Relaxed structures: Al3B5N8

In Al3B5N8, every N atom was replaced by P, As or Sb. Each began in the structure of Al3B5N8, and the atoms and the lattice relaxed within its symmetry.

Al3B5N8 (Pm), unstable to distortion according to a learned potential, relaxed in PBE+D3(BJ) (VASP):
{"group": "Pm", "cell": {"a": 4.719, "b": 2.669, "c": 12.336, "beta": 90.67}, "sites": [["Al", "1a", 0.9767, 0, 0.9734], ["Al", "1b", 0.5222, 0.5, 0.5459], ["Al", "1b", 0.8483, 0.5, 0.713], ["B", "1a", 0.0541, 0, 0.5215], ["B", "1a", 0.3301, 0, 0.2538], ["B", "1a", 0.3357, 0, 0.7587], ["B", "1b", 0.4754, 0.5, 0.9936], ["B", "1b", 0.833, 0.5, 0.2537], ["N", "1a", 0.3326, 0, 0.489], ["N", "1a", 0.3377, 0, 0.0116], ["N", "1a", 0.5984, 0, 0.7019], ["N", "1a", 0.6668, 0, 0.2536], ["N", "1b", 0.1641, 0.5, 0.253], ["N", "1b", 0.1947, 0.5, 0.777], ["N", "1b", 0.7526, 0.5, 0.9512], ["N", "1b", 0.9109, 0.5, 0.5491]]}

Al3B5N8 (Pm), unstable to distortion according to a learned potential, relaxed in LDA (CP2K):
{"group": "Pm", "cell": {"a": 4.692, "b": 2.648, "c": 12.188, "beta": 90.67}, "sites": [["Al", "1a", 0.9782, 0, 0.9768], ["Al", "1b", 0.5213, 0.5, 0.5449], ["Al", "1b", 0.8485, 0.5, 0.7115], ["B", "1a", 0.0507, 0, 0.5198], ["B", "1a", 0.329, 0, 0.2557], ["B", "1a", 0.3359, 0, 0.7569], ["B", "1b", 0.4774, 0.5, 0.9938], ["B", "1b", 0.8317, 0.5, 0.2552], ["N", "1a", 0.3318, 0, 0.4895], ["N", "1a", 0.3392, 0, 0.0101], ["N", "1a", 0.6013, 0, 0.7008], ["N", "1a", 0.6654, 0, 0.2552], ["N", "1b", 0.1627, 0.5, 0.2544], ["N", "1b", 0.1945, 0.5, 0.7738], ["N", "1b", 0.7582, 0.5, 0.9547], ["N", "1b", 0.9078, 0.5, 0.5469]]}

Al3B5Sb8 (Pm), unstable to distortion according to a learned potential, relaxed in PBE+D3(BJ) (VASP):
{"group": "Pm", "cell": {"a": 6.579, "b": 3.631, "c": 14.214, "beta": 100.95}, "sites": [["Al", "1a", 0.8217, 0, 0.8997], ["Al", "1b", 0.03, 0.5, 0.4443], ["Al", "1b", 0.9535, 0.5, 0.1981], ["B", "1a", 0.2583, 0, 0.7972], ["B", "1a", 0.4832, 0, 0.2867], ["B", "1a", 0.5614, 0, 0.5546], ["B", "1b", 0.3819, 0.5, 0.0418], ["B", "1b", 0.7535, 0.5, 0.794], ["Sb", "1a", 0.2373, 0, 0.9578], ["Sb", "1a", 0.5448, 0, 0.7217], ["Sb", "1a", 0.828, 0, 0.3106], ["Sb", "1a", 0.9107, 0, 0.5645], ["Sb", "1b", 0.0588, 0.5, 0.7382], ["Sb", "1b", 0.3519, 0.5, 0.2016], ["Sb", "1b", 0.4418, 0.5, 0.459], ["Sb", "1b", 0.7166, 0.5, 0.0304]]}

Al3B5Sb8 (Pm), unstable to distortion according to a learned potential, relaxed in LDA (CP2K):
{"group": "Pm", "cell": {"a": 6.525, "b": 3.641, "c": 14.203, "beta": 101.44}, "sites": [["Al", "1a", 0.824, 0, 0.9039], ["Al", "1b", 0.0207, 0.5, 0.4486], ["Al", "1b", 0.9573, 0.5, 0.1999], ["B", "1a", 0.2546, 0, 0.7963], ["B", "1a", 0.496, 0, 0.27], ["B", "1a", 0.554, 0, 0.558], ["B", "1b", 0.3839, 0.5, 0.038], ["B", "1b", 0.7529, 0.5, 0.7947], ["Sb", "1a", 0.2402, 0, 0.956], ["Sb", "1a", 0.5446, 0, 0.725], ["Sb", "1a", 0.8377, 0, 0.3107], ["Sb", "1a", 0.9019, 0, 0.5654], ["Sb", "1b", 0.0562, 0.5, 0.739], ["Sb", "1b", 0.3543, 0.5, 0.1967], ["Sb", "1b", 0.4336, 0.5, 0.4664], ["Sb", "1b", 0.7216, 0.5, 0.0315]]}
